Orthorhombic Ba2Ge2O5S from first principles

Ba2Ge2O5S was derived from Ba2Ti2O5S (Pmm2; itself made from BaTiO3 by substitution) by replacing Ti by Ge.

VASP relaxed the cell in PBE, with PBE PAW potentials (O, S, Ge_d, Ba_sv), a 520 eV cutoff, Gaussian smearing of 0.1 eV. A copy was also relaxed with the machine-learned potential MACE-MPA-0.

Computing times, on virtual CPUs of a shared server
Method | k-points | One run
PBE (VASP) | 7×4×8 | 3.4 min on 2 CPUs
MACE-MPA-0 | n/a | under 1 s on 1 CPU
One run is the wall time to compute the 10-atom cell from scratch, at fixed geometry with those k-points, plus any analysis of its bands, orbitals and charges, which differs between methods.

The cell's proportions changed by 25% as it relaxed. A machine-learned potential finds that this structure, once disturbed, distorts and gains at least 242 meV per atom. The formation energy's elemental references include the S8 molecule. The density of states is a broadened average over interpolated bands, and can be 20% or more from the value at the Fermi level itself.

Formation energy (eV/atom): PBE gives −1.744, MACE-MPA-0 gives −1.901
Volume per atom (Å³): PBE gives 16.13, MACE-MPA-0 gives 16.20
Density of states at E_F (states/eV per atom): PBE gives 0.17

It has no band gap in PBE, and the states at the Fermi level are mainly O p.

At 0 K, MACE-MPA-0 finds it unstable, with imaginary vibration at the zone centre (down to 233i cm⁻¹).

The crystal is orthorhombic, Pmm2 (No. 25), with a = 4.159 Å, b = 7.675 Å, c = 5.053 Å. Its sites are O 2g (0, 0.235, 0.038), 1c (1/2, 0, 0.065), 1a (0, 0, 0.495), 1b (0, 1/2, 0.521); S 1d (1/2, 1/2, 0.021); Ge 1a (0, 0, 0.139), 1b (0, 1/2, 0.177); Ba 2h (1/2, 0.227, 0.612).